Computed properties of In4GaP2As3 (Imm2)

In4GaP2As3 was built from Ga5P2As3 (Imm2; itself made from GaAs by substitution) by replacing 80% of the Ga by In in an ordered pattern.

The geometry is from PBEsol (VASP, 450 eV cutoff) under symmetry constraints. Single-point runs followed with LAK (VASP). Values from the machine-learned potential PET-OMat-S follow a separate relaxation.

Computing times, on virtual CPUs of a shared server
Method | k-points | One run
PBEsol (VASP) | 6×6×6 | 3.1 min on 2 CPUs
LAK (VASP) | 6×6×6 | 11 min on 2 CPUs
PET-OMat-S | n/a | under 1 s on 1 CPU
One run is the wall time to compute the 10-atom cell from scratch, at fixed geometry with those k-points, plus any analysis of its bands, orbitals and charges, which differs between methods.

The formation energy's elemental references include orthorhombic P.

Orthorhombic, Imm2 (No. 44), with a = 4.185 Å, b = 20.909 Å, c = 5.911 Å
P 4d (0, 0.4077, 0.243)
In 4d (0, 0.3065, 0.003), 4d (0, 0.0963, 0.992)
Ga 2b (0, 1/2, 0.011)
As 4d (0, 0.2001, 0.241), 2a (0, 0, 0.280)

Ga has 2 As at 2.50 and 2 P at 2.37 Å.

Band gap (eV): PBEsol gives 0.04, LAK gives 1.05
Formation energy (eV/atom): PBEsol gives −0.218, PET-OMat-S gives −0.249
Volume per atom (Å³): PBEsol gives 25.86, PET-OMat-S gives 27.06
Bulk modulus (GPa): PET-OMat-S gives 54
Harmonic-mean electron mass (m_e): LAK gives 0.074
Harmonic-mean hole mass (m_e): LAK gives 0.17

The PBEsol gap is so narrow that the bands may be crossed or inverted. The tight-binding model GFN1-xTB has no result, as it failed a test of convergence.

At 0 K, PET-OMat-S finds no imaginary vibration in a supercell of 80 atoms. Its PBEsol energy of mixing from Ga5P2As3 and In5P2As3 in the Imm2 structure is +7 meV/atom.